Monoclinic NiSn2Bi from first principles

This crystal was modelled from AgSn2Bi (P21/m) by replacing Ag by Ni.

Method
Structure relaxed by PBEsol in the program GPAW.

Computing times, on virtual CPUs of a shared Intel Xeon server
Method | k-points | One run
PBEsol (GPAW) | 9×4×6 | 2.7 min on 8 CPUs
r2SCAN (VASP) | 9×4×6 | not given
One run is the wall time to compute the 8-atom cell from scratch, at fixed geometry with those k-points, plus any analysis of its bands, orbitals and charges, which differs between methods.

A machine-learned potential finds that this structure, once disturbed, distorts and gains at least 23 meV per atom. The properties listed below are for a state with no moment on Ni. The density of states is a broadened average over interpolated bands, and can be 20% or more from the value at the Fermi level itself.

Structure
The crystal is monoclinic (P21/m). Its primitive cell in extended XYZ format, in Å:
8
Lattice="3.858 0 -0.099 0 8.2351 0 -1.9018 0 5.6241" pbc="T T T"
Ni 0.004 6.176 2.857
Ni 1.952 2.059 2.668
Sn 0.042 0.479 3.916
Sn 1.914 7.756 1.609
Sn 1.914 4.596 1.609
Sn 0.042 3.639 3.916
Bi 1.984 6.176 4.742
Bi -0.028 2.059 0.784

Properties
Property | PBEsol
Formation energy (eV/atom) | −0.037
Volume per atom (Å³) | 22.14
Density of states at E_F (states/eV per atom) | 0.55

It has no band gap in PBEsol.

Stability
The machine-learned potential PET-OMat-S relaxes the crystal into a higher symmetry, or very nearly so.